Relaxed structures: FeCo2Sn3

In FeCo2Sn3, every Co atom was replaced by Ni, Ir or Pt. Each began in the structure of FeCo2Sn3, and the atoms and the lattice relaxed within its symmetry.

FeIr2Sn3 (Cmmm), held on the lattice of FeCo2Sn3, spin-polarized, relaxed in PBEsol (GPAW):
{"group": "Cmmm", "cell": {"a": 5.256, "b": 8.959, "c": 4.236}, "sites": [["Fe", "2b", 0, 0.5, 0], ["Ir", "4e", 0.25, 0.25, 0], ["Sn", "2a", 0, 0, 0], ["Sn", "4j", 0, 0.3413, 0.5]]}
